Relaxed structures: LuZn

In LuZn, every Lu atom was replaced by Ba or La. Each began in the structure of LuZn, and the atoms and the lattice relaxed within its symmetry.

LuZn (Pm-3m), relaxed in PBEsol+SOC (our DFT code):
{"group": "Pm-3m", "cell": {"a": 3.426}, "sites": [["Lu", "1a", 0, 0, 0], ["Zn", "1b", 0.5, 0.5, 0.5]]}

LuZn (Pm-3m), relaxed in mBEEF (VASP):
{"group": "Pm-3m", "cell": {"a": 3.481}, "sites": [["Lu", "1a", 0, 0, 0], ["Zn", "1b", 0.5, 0.5, 0.5]]}

LuZn (Pm-3m), relaxed in r2SCAN+SOC (VASP):
{"group": "Pm-3m", "cell": {"a": 3.466}, "sites": [["Lu", "1a", 0, 0, 0], ["Zn", "1b", 0.5, 0.5, 0.5]]}

LuZn (Pm-3m), relaxed in BLYP (SIESTA):
{"group": "Pm-3m", "cell": {"a": 3.496}, "sites": [["Lu", "1a", 0, 0, 0], ["Zn", "1b", 0.5, 0.5, 0.5]]}

BaZn (Pm-3m), relaxed in r2SCAN (our DFT code):
{"group": "Pm-3m", "cell": {"a": 4.086}, "sites": [["Ba", "1a", 0, 0, 0], ["Zn", "1b", 0.5, 0.5, 0.5]]}

BaZn (Pm-3m), relaxed in PBEsol (VASP):
{"group": "Pm-3m", "cell": {"a": 3.999}, "sites": [["Ba", "1a", 0, 0, 0], ["Zn", "1b", 0.5, 0.5, 0.5]]}

BaZn (Pm-3m), relaxed in PBEsol+SOC (our DFT code):
{"group": "Pm-3m", "cell": {"a": 3.998}, "sites": [["Ba", "1a", 0, 0, 0], ["Zn", "1b", 0.5, 0.5, 0.5]]}

BaZn (Pm-3m), relaxed in mBEEF (VASP):
{"group": "Pm-3m", "cell": {"a": 4.145}, "sites": [["Ba", "1a", 0, 0, 0], ["Zn", "1b", 0.5, 0.5, 0.5]]}

BaZn (Pm-3m), relaxed in HSE06 (our DFT code):
{"group": "Pm-3m", "cell": {"a": 4.121}, "sites": [["Ba", "1a", 0, 0, 0], ["Zn", "1b", 0.5, 0.5, 0.5]]}

BaZn (Pm-3m), relaxed in BLYP (SIESTA):
{"group": "Pm-3m", "cell": {"a": 4.132}, "sites": [["Ba", "1a", 0, 0, 0], ["Zn", "1b", 0.5, 0.5, 0.5]]}

LaZn (Pm-3m), relaxed in PBEsol+SOC (our DFT code):
{"group": "Pm-3m", "cell": {"a": 3.688}, "sites": [["La", "1a", 0, 0, 0], ["Zn", "1b", 0.5, 0.5, 0.5]]}

LaZn (Pm-3m), relaxed in mBEEF (VASP):
{"group": "Pm-3m", "cell": {"a": 3.742}, "sites": [["La", "1a", 0, 0, 0], ["Zn", "1b", 0.5, 0.5, 0.5]]}

LaZn (Pm-3m), relaxed in HSE06 (our DFT code):
{"group": "Pm-3m", "cell": {"a": 3.783}, "sites": [["La", "1a", 0, 0, 0], ["Zn", "1b", 0.5, 0.5, 0.5]]}

LaZn (Pm-3m), relaxed in BLYP (SIESTA):
{"group": "Pm-3m", "cell": {"a": 3.836}, "sites": [["La", "1a", 0, 0, 0], ["Zn", "1b", 0.5, 0.5, 0.5]]}

LaZn (Pm-3m), held on the lattice of LuZn, relaxed in r2SCAN (our DFT code):
{"group": "Pm-3m", "cell": {"a": 3.46}, "sites": [["La", "1a", 0, 0, 0], ["Zn", "1b", 0.5, 0.5, 0.5]]}

LaZn (Pm-3m), held on the lattice of LuZn, relaxed in PBEsol (VASP):
{"group": "Pm-3m", "cell": {"a": 3.435}, "sites": [["La", "1a", 0, 0, 0], ["Zn", "1b", 0.5, 0.5, 0.5]]}

LaZn (Pm-3m), held on the lattice of LuZn, relaxed in PBEsol+SOC (our DFT code):
{"group": "Pm-3m", "cell": {"a": 3.426}, "sites": [["La", "1a", 0, 0, 0], ["Zn", "1b", 0.5, 0.5, 0.5]]}

LaZn (Pm-3m), held on the lattice of LuZn, relaxed in mBEEF (VASP):
{"group": "Pm-3m", "cell": {"a": 3.48}, "sites": [["La", "1a", 0, 0, 0], ["Zn", "1b", 0.5, 0.5, 0.5]]}

LaZn (Pm-3m), held on the lattice of LuZn, relaxed in r2SCAN+SOC (VASP):
{"group": "Pm-3m", "cell": {"a": 3.465}, "sites": [["La", "1a", 0, 0, 0], ["Zn", "1b", 0.5, 0.5, 0.5]]}

LaZn (Pm-3m), held on the lattice of LuZn, relaxed in HSE06 (our DFT code):
{"group": "Pm-3m", "cell": {"a": 3.509}, "sites": [["La", "1a", 0, 0, 0], ["Zn", "1b", 0.5, 0.5, 0.5]]}

LaZn (Pm-3m), held on the lattice of LuZn, relaxed in BLYP (SIESTA):
{"group": "Pm-3m", "cell": {"a": 3.496}, "sites": [["La", "1a", 0, 0, 0], ["Zn", "1b", 0.5, 0.5, 0.5]]}
